Monoclinic Pd2SiS6 from first principles

Pd2SiS6 was derived from Pd2GeO6 (C2/m) by replacing O by S, then replacing Ge by Si.

Structure relaxed by r2SCAN+D3(BJ) in the program VASP. Also run on that structure: the hybrid HSE06+D3(BJ) (VASP). Relaxed separately: rev-vdW-DF2 (VASP).

Computing times, on virtual CPUs of a shared Intel Xeon server
Method | k-points | One run
r2SCAN+D3(BJ) (VASP) | 9×5×9 | 5.3 min on 2 CPUs
rev-vdW-DF2 (VASP) | 9×5×9 | 3 min on 2 CPUs
HSE06+D3(BJ) (VASP) | 5×3×5 | 18 min on 16 CPUs
RPA@r2SCAN (VASP) | n/a | 2.4 h on 16 CPUs
One run is the wall time to compute the 9-atom cell from scratch, at fixed geometry with those k-points, plus any analysis of its bands, orbitals and charges, which differs between methods. Semilocal runs correct the energies, forces and stresses of HSE06+D3(BJ) (VASP) for a coarse k-mesh, and a single run's time leaves them out. The RPA's time for a cell covers about twenty starts of its program, on the primitive cell and several k-meshes, which count as one run.

The formation energy's elemental references include the S8 molecule. Optical values are for the mean permittivity over polarisations, from direct transitions, broadened by 0.1 eV or more, and lack excitons, local fields and phonons. They have a k-mesh of their own (12×8×12), which can leave them a few per cent off. For HSE06+D3(BJ) they come from the transitions of r2SCAN+D3(BJ), all moved by the difference between the direct gaps, which can jump by a few tenths of an eV where that gap changes its k-point or its bands. The onset of absorption is not the band gap. In tests on known crystals, it was typically 23% too low in PBEsol and 8% too low in r2SCAN, but 9% too high with the hybrid HSE06. The HSE06+D3(BJ) k-mesh is coarse, which can put its gap about 0.05 eV off.

The crystal is monoclinic (C2/m). Its primitive cell in POSCAR format:
Pd2SiS6
1.0
0 3.3977 0
-1.617 0 6.6954
7.4126 -1.6988 0.0542
S Si Pd
6 1 2
Direct
0.1568 0.0873 0.3137
0.8432 0.9127 0.6863
0.1717 0.573 0.3434
0.8283 0.427 0.6566
0.5008 0.7681 0.0017
0.4992 0.2319 0.9983
0 0 0
0.3363 0.6704 0.6727
0.6637 0.3296 0.3273

Si has 6 S at 2.27 to 2.33 Å; Pd has 6 S at 2.37 to 2.38 Å.

The RPA's numerical error is about 5 meV per atom in a crystal with a clear gap and 15 in one without, or at times three times that, so it doesn't resolve smaller differences. In RPA@r2SCAN (VASP), at the r2SCAN+D3(BJ) geometry, this crystal's formation energy from the elements is −0.467 eV/atom.

Property | r2SCAN+D3(BJ) | HSE06+D3(BJ) | rev-vdW-DF2
Band gap (eV) | 0.59 | 1.03 | 0.37
Formation energy (eV/atom) | −0.475 | n/a | −0.466
Volume per atom (Å³) | 18.77 | n/a | 18.86
Onset of strong absorption (10 per μm), in eV | 1.32 | 1.70 | 1.12
Reflectance at 589 nm (%) | 48.3 | 43.8 | 54.3
Refractive index at 589 nm | 4.53 | 4.50 | 4.20

In r2SCAN+D3(BJ) the gap is indirect; the valence edge is mainly S p; the conduction edge is mainly Pd d and S p.